Relaxed structures: TaIrCo2

Hydrostatic pressure was applied to TaIrCo2. The atoms and the lattice relaxed at each pressure.

TaIrCo2 (P4/mmm), relaxed in r2SCAN+rVV10 (VASP):
{"group": "P4/mmm", "cell": {"a": 3.725, "c": 3.689}, "sites": [["Co", "2e", 0, 0.5, 0.5], ["Ir", "1c", 0.5, 0.5, 0], ["Ta", "1a", 0, 0, 0]]}

TaIrCo2 (P4/mmm), at 5 GPa, relaxed in PBEsol (VASP):
{"group": "P4/mmm", "cell": {"a": 3.703, "c": 3.643}, "sites": [["Co", "2e", 0, 0.5, 0.5], ["Ir", "1c", 0.5, 0.5, 0], ["Ta", "1a", 0, 0, 0]]}

TaIrCo2 (P4/mmm), at 10 GPa, relaxed in PBEsol (VASP):
{"group": "P4/mmm", "cell": {"a": 3.686, "c": 3.622}, "sites": [["Co", "2e", 0, 0.5, 0.5], ["Ir", "1c", 0.5, 0.5, 0], ["Ta", "1a", 0, 0, 0]]}

TaIrCo2 (P4/mmm), at 15 GPa, relaxed in PBEsol (VASP):
{"group": "P4/mmm", "cell": {"a": 3.67, "c": 3.602}, "sites": [["Co", "2e", 0, 0.5, 0.5], ["Ir", "1c", 0.5, 0.5, 0], ["Ta", "1a", 0, 0, 0]]}

TaIrCo2 (P4/mmm), at 15 GPa, relaxed in r2SCAN+rVV10 (VASP):
{"group": "P4/mmm", "cell": {"a": 3.674, "c": 3.624}, "sites": [["Co", "2e", 0, 0.5, 0.5], ["Ir", "1c", 0.5, 0.5, 0], ["Ta", "1a", 0, 0, 0]]}
